Trigonal Ca2MnB6O12 from first principles

The starting structure is that of Ba2CdB6O12 (R-3), with Cd replaced by Mn, and Ba replaced by Ca.

Method
VASP relaxed the atoms and the lattice in PBE+U, with PBE PAW potentials (B, O, Ca_pv, Mn_pv), a 520 eV cutoff, Gaussian smearing of 0.05 eV, U = 3.9 eV on Mn d and 4×4×4 k-points along the computed cell's own vectors. r2SCAN was run once at that geometry, with no U, from the same starting spins. The spins are collinear and spin–orbit coupling is left out, so no moment has an orbital part. An atom's moment is the part within a sphere round it, so the atoms' moments needn't add up to the cell's. In a test, such moments on V to Ni lay typically 0.2 to 0.4 μB from measured ordered moments.

Computing times, on virtual CPUs of a shared server
Method | k-points | Work | Runs | Total CPU time
PBE+U (VASP) | 4×4×4 | 1 cell of 21 atoms, relaxed | 2 | 14 min
r2SCAN (VASP) | 4×4×4 | 1 cell of 21 atoms, fixed geometry | 1 | 26 min
A total includes any relaxation, mostly from another method's geometry, and further runs for band edges, spin states, other properties or references, whose cells and meshes can differ.

The PBE+U formation energy is against the pure elements, each relaxed by the same method but with no U on Mn. It includes the fitted corrections of Wang et al. (2021) that the Materials Project uses: −0.687 eV for each O and −1.668 eV for each Mn. In a test on known compounds, such values lay typically 0.05 eV per atom from measured enthalpies, and over 0.18 in one case of ten. It doesn't show whether the crystal is stable against other compounds.

Structure
The crystal is trigonal, R-3 (No. 148, hexagonal axes), with a = 6.872 Å, c = 16.862 Å. These and the sites are of the conventional cell, and the computed one has 21 atoms.

Element | Site | Position | Spin moment in PBE+U (μB) | Spin moment in r2SCAN (μB)
B | 18f | 0.2885, 0.4410, 0.0824 | 0.00 | 0.00
O | 18f | 0.2551, 0.2325, 0.0890 | 0.01 | 0.02
O | 18f | 0.0437, 0.2200, 0.4138 | 0.00 | 0.00
Ca | 6c | 0, 0, 0.1926 | 0.00 | 0.00
Mn | 3a | 0, 0, 0 | 4.65 | 4.59

Results
Net spin moment of the 21-atom cell: PBE+U gives 5.00 μB, r2SCAN gives 5.00 μB
Formation energy: PBE+U gives −2.918 eV/atom
Volume: PBE+U gives 10.95 Å³ per atom

In PBE+U the state given has parallel spins, and a gap at the computed k-points. Its spins started with sizes of 5 μB on Mn. The crystal was relaxed from a start with parallel spins. No other order was tried, so the true one is left open. The relaxation kept the symmetry of the atoms and their starting spins. Any distortions of under 0.02 Å were then averaged out.